Relaxed structures: AgYO2

Biaxial strain was applied to AgYO2 in the (11-20) plane. Positive strain is tensile. The atoms and the rest of the lattice relaxed, so that the only stress is the imposed one.

AgYO2 (P63/mmc), -0.5% biaxial strain in the (11-20) plane, relaxed in PBEsol (VASP):
{"group": "Cmcm", "cell": {"a": 3.503, "b": 6.012, "c": 12.186}, "sites": [["Ag", "4c", 0, 0.3338, 0.75], ["O", "8f", 0, 0.3341, 0.5839], ["Y", "4a", 0, 0, 0]]}

AgYO2 (P63/mmc), -1% biaxial strain in the (11-20) plane, relaxed in PBEsol (VASP):
{"group": "Cmcm", "cell": {"a": 3.518, "b": 5.981, "c": 12.125}, "sites": [["Ag", "4c", 0, 0.3343, 0.75], ["O", "8f", 0, 0.3349, 0.5836], ["Y", "4a", 0, 0, 0]]}

AgYO2 (P63/mmc), -1.5% biaxial strain in the (11-20) plane, relaxed in PBEsol (VASP):
{"group": "Cmcm", "cell": {"a": 3.534, "b": 5.951, "c": 12.064}, "sites": [["Ag", "4c", 0, 0.335, 0.75], ["O", "8f", 0, 0.3358, 0.5834], ["Y", "4a", 0, 0, 0]]}

AgYO2 (P63/mmc), -1.5% biaxial strain in the (11-20) plane, other dimensions held, relaxed in PBEsol (VASP):
{"group": "Cmcm", "cell": {"a": 3.488, "b": 5.951, "c": 12.064}, "sites": [["Ag", "4c", 0, 0.3343, 0.75], ["O", "8f", 0, 0.3348, 0.5838], ["Y", "4a", 0, 0, 0]]}
